Monoclinic Ru3Pt2Ni from first principles

The starting structure is that of Pt (Fm-3m), with 1/2 of the Pt replaced by Ru and 1/6 of the Pt replaced by Ni in one ordered arrangement.

How was it computed?
Structure relaxed by r2SCAN in our DFT code. Relaxed separately: the hybrid HSE06 (our DFT code), PBEsol (our DFT code) and the machine-learned potential MACE-MPA-0.

Computing times, on virtual CPUs of a shared AMD EPYC server
Method | k-points | One run
r2SCAN (our DFT code) | 14×7×14 | 2.7 min on 1 CPU
PBEsol (our DFT code) | 14×7×14 | 1.7 min on 1 CPU
OFR2 (VASP) | 14×7×14 | not given
r2SCAN+rVV10 (our DFT code) | 14×7×14 | 81 s on 1 CPU
HSE06 (our DFT code) | 11×6×11 | 53 s on 8 CPUs
MACE-MPA-0 | n/a | under 1 s on 1 CPU
One run is the wall time to compute the 6-atom cell from scratch, at fixed geometry with those k-points, plus any analysis of its bands, orbitals and charges, which differs between methods.

The properties listed below are for a state with no moment on Ni. HSE06 tends to make a metal's bands too wide and its moments too large, so a GGA is often nearer to measurement. The density of states is a broadened average over interpolated bands, and can be 20% or more from the value at the Fermi level itself.

What does the calculation predict?
Property | r2SCAN | HSE06 | PBEsol | MACE-MPA-0
Formation energy (eV/atom) | 0.061 | 0.106 | 0.048 | 0.047
Volume per atom (Å³) | 13.66 | 13.45 | 13.47 | 14.06
Bulk modulus (GPa) | 292 | n/a | 305 | 275
Density of states at E_F (states/eV per atom) | 1.19 | 0.87 | 1.21 | n/a
Shear modulus (GPa) | 154 | n/a | 163 | 138
Debye temperature from elasticity (K) | 441 | n/a | 453 | 420
Highest phonon at Γ (cm⁻¹) | n/a | 252 | 249 | 208

It has no band gap in r2SCAN, and the states at the Fermi level are mainly Ru d, Ni d and Pt d. It has none in HSE06 either.

What is known of its stability?
At 0 K, PBEsol finds no imaginary vibration at the zone centre. In r2SCAN it is unstable against its elements.

Where are the atoms?
The crystal is monoclinic, C2/m (No. 12), with a = 11.618 Å, b = 2.700 Å, c = 5.360 Å, β = 102.8°. Its sites are Ni 2a (0, 0, 0); Ru 4i (0.3320, 0, 0.657), 2c (0, 0, 1/2); Pt 4i (0.3403, 0, 0.163).